Relaxed structures: In5GaP4Sb2

In In5GaP4Sb2, one In atom in 10 (site 1 of 5) was replaced by Al, Sn or Pb. All runs used one cell of 24 atoms, in which the atoms and the lattice relaxed.

Al substituting for In (site 1 of 5) in In5GaP4Sb2 (Pm), 1 in 10, relaxed in r2SCAN:
24
Lattice="0 -8.4988 0 7.3743 -4.2494 -0.002 -0.0028 4.2494 10.4097" pbc="T T T"
P 0.032 0 2.33
P 0.022 -4.249 2.468
P 3.672 -6.375 2.555
P 3.672 -2.123 2.555
In 6.174 -10.642 3.23
In 6.174 -6.356 3.23
In 2.426 -8.499 3.361
In 2.444 -4.249 3.355
Sb 6.252 -6.368 6.046
Sb 6.252 -2.131 6.046
Sb 2.355 -4.249 6.165
Sb 2.351 0 6.213
In 4.913 -4.249 7.13
Ga 1.21 -2.144 7.175
In 4.936 0 7.15
Ga 1.21 2.144 7.175
P 1.166 -2.224 9.551
P 1.166 2.224 9.551
P 4.908 -4.249 9.655
P 5.023 0 9.699
Al 0.008 -4.249 10.35
In 0.017 0 10.332
In 3.658 -2.124 10.402
In 3.658 2.124 10.402

Al substituting for In (site 1 of 5) in In5GaP4Sb2 (Pm), 1 in 10, relaxed in PBEsol:
24
Lattice="0 -8.4519 0 7.3473 -4.226 -0.0046 -0.0066 4.226 10.3708" pbc="T T T"
P 0.032 0 2.327
P 3.658 -6.34 2.544
P 0.021 -4.226 2.46
P 3.658 -2.111 2.544
In 6.149 -10.584 3.209
In 6.149 -6.32 3.209
In 2.416 -8.452 3.344
In 2.434 -4.226 3.336
Sb 6.23 -6.33 6.014
Sb 6.23 -2.122 6.014
Sb 2.342 -4.226 6.134
Sb 2.346 0 6.182
In 4.885 -4.226 7.108
In 4.916 0 7.127
Ga 1.203 -2.13 7.154
Ga 1.203 2.13 7.154
P 1.162 -2.207 9.52
P 1.162 2.207 9.52
P 4.888 -4.226 9.621
P 4.996 0 9.664
Al 0.005 -4.226 10.31
In 0.014 0 10.295
In 3.639 -2.112 10.363
In 3.639 2.112 10.363

Sn substituting for In (site 1 of 5) in In5GaP4Sb2 (Pm), 1 in 10, relaxed in r2SCAN:
24
Lattice="0 -8.6057 0 7.4776 -4.3029 0.0027 0.0039 4.3029 10.4598" pbc="T T T"
In 3.722 -6.466 0.02
In 3.722 -2.14 0.02
P 0.022 -4.303 2.5
P 0.02 0 2.469
P 3.724 -6.452 2.583
P 3.724 -2.154 2.583
In 6.24 -10.747 3.272
In 6.24 -6.465 3.272
In 2.487 -8.606 3.359
In 2.475 -4.303 3.358
Sb 6.344 -6.442 6.11
Sb 6.344 -2.163 6.11
Sb 2.402 -4.303 6.197
Sb 2.398 0 6.209
In 4.997 0 7.144
In 4.982 -4.303 7.175
Ga 1.248 -2.157 7.167
Ga 1.248 2.157 7.167
P 1.263 -2.133 9.554
P 1.263 2.133 9.554
P 4.983 -4.303 9.715
P 4.963 0 9.699
Sn 0.011 -4.303 10.362
In 7.481 -4.303 10.409

Sn substituting for In (site 1 of 5) in In5GaP4Sb2 (Pm), 1 in 10, relaxed in PBEsol:
24
Lattice="0 -8.5576 0 7.4415 -4.2788 0.0056 0.0079 4.2788 10.414" pbc="T T T"
In 3.704 -6.433 0.022
In 3.704 -2.125 0.022
P 0.024 -4.279 2.49
P 0.022 0 2.468
P 3.707 -6.416 2.575
P 3.707 -2.141 2.575
In 6.209 -10.686 3.255
In 2.476 -8.558 3.349
In 6.209 -6.429 3.255
In 2.465 -4.279 3.341
Sb 6.318 -6.407 6.077
Sb 6.318 -2.151 6.077
Sb 2.397 -4.279 6.164
Sb 2.388 0 6.184
In 4.963 -4.279 7.145
Ga 1.245 -2.149 7.138
In 4.976 0 7.113
Ga 1.245 2.149 7.138
P 1.261 -2.125 9.517
P 1.261 2.125 9.517
P 4.963 -4.279 9.673
P 4.94 0 9.657
Sn 0.01 -4.279 10.323
In 7.447 -4.279 10.366

Pb substituting for In (site 1 of 5) in In5GaP4Sb2 (Pm), 1 in 10, relaxed in r2SCAN:
24
Lattice="0 -8.6411 0 7.4712 -4.3206 -0.0127 -0.0179 4.3206 10.5042" pbc="T T T"
In 3.716 -6.468 -0.001
In 3.716 -2.173 -0.001
P -0.003 -4.321 2.511
P 3.708 -6.473 2.571
P 3.708 -2.168 2.571
P -0.004 0 2.582
In 6.22 -10.792 3.315
In 6.22 -6.49 3.315
In 2.48 -8.641 3.355
In 2.459 -4.321 3.381
Sb 6.313 -6.476 6.152
Sb 2.372 -4.321 6.23
Sb 6.313 -2.165 6.152
Sb 2.408 0 6.173
In 4.957 -4.321 7.204
Ga 1.25 -2.129 7.169
In 4.968 0 7.196
Ga 1.25 2.129 7.169
P 1.289 -2.015 9.536
P 1.289 2.015 9.536
P 4.893 0 9.728
P 4.932 -4.321 9.751
Pb 0.057 -4.321 10.383
In 7.438 -4.321 10.436

Pb substituting for In (site 1 of 5) in In5GaP4Sb2 (Pm), 1 in 10, relaxed in PBEsol:
24
Lattice="0 -8.5985 0 7.4318 -4.2993 -0.011 -0.0155 4.2993 10.4516" pbc="T T T"
In 3.697 -6.436 0
In 3.697 -2.162 0
P -0.003 -4.299 2.501
P 3.687 -6.44 2.56
P 3.687 -2.158 2.56
P -0.001 0 2.57
In 6.186 -10.739 3.293
In 2.47 -8.599 3.342
In 6.186 -6.458 3.293
In 2.447 -4.299 3.363
Sb 6.281 -6.441 6.115
Sb 6.281 -2.158 6.115
Sb 2.402 0 6.147
Sb 2.359 -4.299 6.194
Ga 1.244 -2.119 7.133
Ga 1.244 2.119 7.133
In 4.929 -4.299 7.169
In 4.953 0 7.162
P 1.28 -2.01 9.495
P 1.28 2.01 9.495
P 4.905 -4.299 9.704
P 4.88 0 9.684
Pb 0.064 -4.299 10.336
In 7.396 -4.299 10.387
